Relaxed structures: C3Sn3N8

In C3Sn3N8 at 10 GPa, every C atom was replaced by Zr or Hf. Each began in the structure of C3Sn3N8, and the atoms and the lattice relaxed at 10 GPa within its symmetry.

Zr3Sn3N8 (P-6), at 10 GPa, relaxed in PBE (VASP):
{"group": "P-6", "cell": {"a": 8.55, "c": 3.451}, "sites": [["N", "1d", "1/3", "2/3", 0.5], ["N", "1e", "2/3", "1/3", 0], ["N", "3j", 0.0003, 0.2898, 0], ["N", "3k", 0.0137, 0.6341, 0.5], ["Sn", "3j", 0.4083, 0.2744, 0], ["Zr", "3k", 0.1296, 0.4147, 0.5]]}
